Computed properties of CoIrPt8 (P4/m)

This crystal was modelled from CoPt4 (I4/m) by replacing 50% of the Co by Ir in an ordered pattern.

How was it computed?
Our DFT code relaxed the cell in r2SCAN, with our DFT code's soft PAW datasets, plane waves to 500 eV, Gaussian smearing of 0.1 eV. A copy was also relaxed with the hybrid HSE06 (our DFT code) and PBEsol (our DFT code).

Computing times, on virtual CPUs of a shared AMD EPYC server
Method | k-points | One run
r2SCAN (our DFT code) | 8×5×5 | 1.8 min on 1 CPU
r2SCAN (VASP) | 8×5×5 | not given
PBEsol (our DFT code) | 8×5×5 | 64 s on 1 CPU
r2SCAN+SOC (VASP) | 8×5×5 | not given
OFR2 (VASP) | 8×5×5 | not given
revTPSS (VASP) | 8×5×5 | not given
HSEsol (our DFT code) | 8×5×5 | 2 min on 12 CPUs
HSE06 (our DFT code) | 8×5×5 | 1.8 min on 12 CPUs
PBEsol+DMFT (w2dynamics) | 10×6×6 | not given
One run is the wall time to compute the 10-atom cell from scratch, at fixed geometry with those k-points, plus any analysis of its bands, orbitals and charges, which differs between methods. DMFT's k-points and times are for primitive cells, which can have fewer atoms, and one run covers its bands and all the iterations of its loop.

r2SCAN tends to overstate a metal's moments. HSE06 tends to make a metal's bands too wide and its moments too large, so a GGA is often nearer to measurement. Bulk CoIrPt8 was computed with parallel spins. At its relaxed geometry under PBEsol, the lower of two antiparallel starts ends about 40 meV per magnetic atom higher, and no other order was tried.

Where are the atoms?
The crystal is tetragonal (P4/m). Its primitive cell in extended XYZ format, in Å:
10
Lattice="0 0 -3.9026 0 6.1681 0 6.1681 0 0" pbc="T T T"
Ir 0 0 0
Co 3.084 3.084 -1.951
Pt 2.479 1.258 0
Pt 5.507 4.317 -1.951
Pt 0.661 1.851 -1.951
Pt 3.689 4.91 0
Pt 1.258 3.689 0
Pt 4.317 0.661 -1.951
Pt 1.851 5.507 -1.951
Pt 4.91 2.479 0

What does the calculation predict?
Method | Formation energy (eV/atom) | Spin moment per atom (μB) | Volume per atom (Å³) | Bulk modulus (GPa)
r2SCAN | −0.027 | 0.39 | 14.85 | n/a
HSE06 | n/a | 0.57 | n/a | n/a
PBEsol | 0.004 | 0.37 | 14.56 | 289

It has no band gap in r2SCAN, and the states at the Fermi level are mainly Pt d. It has none in HSEsol or HSE06 either. Local-orbital PBEsol in the program CP2K has no result, as it failed a test of convergence. Dynamical mean-field theory (PBEsol+DMFT in w2dynamics; U = 7.3 eV and J = 0.88 eV on Co d) describes the paramagnet at 600 K. Such results depend on U and J. The paramagnet is a metal whose quasiparticles are damped, so its mass enhancement is rough. It has a mass enhancement of 1.7 and unscreened d moments of up to 1.7 μB.

What is known of its stability?
At 0 K, r2SCAN finds no imaginary vibration at the zone centre. Its r2SCAN energy of mixing from CoPt4 and IrPt4 in the I4/m structure is −12 meV/atom.